Relaxed structures: VTe2

In VTe2, every V atom was replaced by Ti, Cr or Mn. Each began in the structure of VTe2, and the atoms and the lattice relaxed within its symmetry.

VTe2 (C2/m), relaxed in rev-vdW-DF2 (VASP):
{"group": "C2/m", "cell": {"a": 14.297, "b": 3.57, "c": 9.121, "beta": 110.72}, "sites": [["Te", "4i", 0.0068, 0, 0.3051], ["Te", "4i", 0.1459, 0.5, 0.0158], ["Te", "4i", 0.2061, 0.5, 0.6188], ["V", "2a", 0, 0, 0], ["V", "4i", 0.1386, 0.5, 0.2916]]}

TiTe2 (C2/m), relaxed in rev-vdW-DF2 (VASP):
{"group": "C2/m", "cell": {"a": 6.503, "b": 3.757, "c": 6.51, "beta": 90.03}, "sites": [["Te", "4i", 0.1666, 0.5, 0.7359], ["Ti", "2a", 0, 0, 0]]}

CrTe2 (C2/m), spin-polarized, relaxed in rev-vdW-DF2 (VASP):
{"group": "C2/m", "cell": {"a": 6.565, "b": 3.795, "c": 6.069, "beta": 90.17}, "sites": [["Cr", "2a", 0, 0, 0], ["Te", "4i", 0.1672, 0.5, 0.2556]]}

CrTe2 (C2/m), held on the lattice of VTe2, spin-polarized, relaxed in rev-vdW-DF2 (VASP):
{"group": "C2/m", "cell": {"a": 14.3, "b": 3.57, "c": 9.12, "beta": 110.72}, "sites": [["Cr", "2a", 0, 0, 0], ["Cr", "4i", 0.1666, 0.5, 0.3332], ["Te", "4i", 0.0235, 0, 0.3034], ["Te", "4i", 0.143, 0.5, 0.0299], ["Te", "4i", 0.1903, 0.5, 0.6367]]}
